Relaxed structures: Zn3STe2

In Zn3STe2, every Zn atom was replaced by Mg, Cd or Hg. Each began in the structure of Zn3STe2, and the atoms and the lattice relaxed within its symmetry.

Cd3STe2 (I-4m2), relaxed in PBE (VASP):
{"group": "I-4m2", "cell": {"a": 4.53, "c": 19.053}, "sites": [["Cd", "2b", 0, 0, 0.5], ["Cd", "4e", 0, 0, 0.1797], ["S", "2c", 0, 0.5, 0.25], ["Te", "4f", 0, 0.5, 0.59]]}
